Relaxed structures: NbMnGe

Films of NbMnGe with (10-10) faces were cut to different thicknesses. Each has the bulk's composition, and bare surfaces. The in-plane lattice was held at the bulk's, and all atoms relaxed.

NbMnGe (P-62m), spin-polarized, relaxed in LDA:
{"group": "P-62m", "cell": {"a": 6.379, "c": 3.506}, "sites": [["Ge", "1b", 0, 0, 0.5], ["Ge", "2c", "1/3", "2/3", 0], ["Mn", "3f", 0, 0.7554, 0], ["Nb", "3g", 0, 0.4121, 0.5]]}

The (10-10) surface of NbMnGe (P-62m), 5.5 Å film, spin-polarized, relaxed in LDA:
9
Lattice="6.3852 0 0 0 3.4998 0 0 0 17.5493" pbc="T T F"
Nb 4.486 1.75 6.691
Ge 0.093 0 6.767
Mn 2.555 0 7.258
Mn 4.768 0 8.775
Nb 0.338 1.75 8.775
Ge 2.975 1.75 8.775
Mn 2.555 0 10.292
Ge 0.093 0 10.783
Nb 4.486 1.75 10.858

The (10-10) surface of NbMnGe (P-62m), 11.0 Å film, spin-polarized, relaxed in LDA:
18
Lattice="6.3852 0 0 0 3.4998 0 0 0 23.0448" pbc="T T F"
Ge 0.14 0 6.594
Nb 4.547 1.75 6.753
Mn 2.397 0 7.458
Mn 4.768 0 8.488
Nb 0.555 1.75 8.62
Ge 3.162 1.75 8.898
Mn 2.367 0 10.224
Ge 6.316 0 10.46
Nb 4.481 1.75 11.153
Nb 1.289 1.75 11.892
Ge 3.123 0 12.585
Mn 5.56 0 12.82
Ge 6.355 1.75 14.146
Nb 3.748 1.75 14.425
Mn 1.575 0 14.557
Mn 5.589 0 15.587
Nb 1.355 1.75 16.291
Ge 3.332 0 16.451
